DyNi9Au2 (P63/mmc)

The starting structure is that of Mg2HoCu9 (P63/mmc), with Ho replaced by Dy, Cu replaced by Ni, and Mg replaced by Au.

VASP relaxed the atoms and the lattice in PBE, with PBE PAW potentials (Ni_pv, Dy_3, Au), a 520 eV cutoff, Gaussian smearing of 0.1 eV and 6×6×2 k-points along the computed cell's own vectors. The spins are collinear and spin–orbit coupling is left out, so no moment has an orbital part. An atom's moment is the part within a sphere round it, so the atoms' moments needn't add up to the cell's.

Computing times, on virtual CPUs of a shared Intel Xeon server
Method | k-points | Work | Runs | Total CPU time
PBE (VASP) | 6×6×2 | 1 cell of 24 atoms, relaxed | 2 | 2.3 h
A total includes any relaxation, mostly from another method's geometry, and further runs for band edges, spin states, other properties or references, whose cells and meshes can differ.

The 4f electrons of Dy are frozen in the core, as in Dy³⁺, so no computed moment includes theirs. By Hund's rules the free ion has 10 μB, from spin and orbit together, and a crystal's field can lower that. The PBE formation energy is against the pure elements, each relaxed by the same method, and has no fitted corrections. In a test on known compounds, such values lay typically 0.05 eV per atom from measured enthalpies, and over 0.18 in one case of ten. It doesn't show whether the crystal is stable against other compounds.

Property | Method and value
Net spin moment of the 24-atom cell, without the 4f electrons of Dy | PBE gives 6.98 μB
Formation energy | PBE gives −0.134 eV/atom
Volume | PBE gives 13.21 Å³ per atom

In PBE the state given has parallel spins, and no gap or one of under 0.1 eV. Its spins started with sizes of 1.5 μB on Ni. The crystal was relaxed from a start with parallel spins. No other order was tried, so the true one is left open. The relaxation kept the symmetry of the atoms and their starting spins. Any distortions of under 0.02 Å were then averaged out.

The crystal is hexagonal (P63/mmc). Its 24-atom cell in JSON:
{"lattice_angstrom": [[4.8509, 0.0, 0.0], [-2.4254, 4.201, 0.0], [0.0, 0.0, 15.563]], "species": ["Ni", "Ni", "Ni", "Ni", "Ni", "Ni", "Ni", "Ni", "Ni", "Ni", "Ni", "Ni", "Ni", "Ni", "Ni", "Ni", "Ni", "Ni", "Dy", "Dy", "Au", "Au", "Au", "Au"], "fractional": [[0.6667, 0.3333, 0.75], [0.3333, 0.6667, 0.25], [0.8322, 0.6643, 0.8764], [0.3357, 0.1678, 0.8764], [0.0, 0.0, 0.25], [0.0, 0.0, 0.75], [0.0, 0.0, 0.5], [0.0, 0.0, 0.0], [0.3357, 0.1678, 0.6236], [0.1678, 0.3357, 0.1236], [0.1678, 0.8322, 0.1236], [0.8322, 0.1678, 0.6236], [0.8322, 0.6643, 0.6236], [0.6643, 0.8322, 0.3764], [0.1678, 0.3357, 0.3764], [0.6643, 0.8322, 0.1236], [0.1678, 0.8322, 0.3764], [0.8322, 0.1678, 0.8764], [0.3333, 0.6667, 0.75], [0.6667, 0.3333, 0.25], [0.3333, 0.6667, 0.9649], [0.6667, 0.3333, 0.4649], [0.3333, 0.6667, 0.5351], [0.6667, 0.3333, 0.0351]]}

Spin moments in μB, without the 4f electrons of Dy, in the same order of atoms:
PBE: 0.33 0.33 0.44 0.44 0.42 0.42 0.36 0.36 0.44 0.44 0.44 0.44 0.44 0.44 0.44 0.44 0.44 0.44 −0.08 −0.08 0.00 0.00 0.00 0.00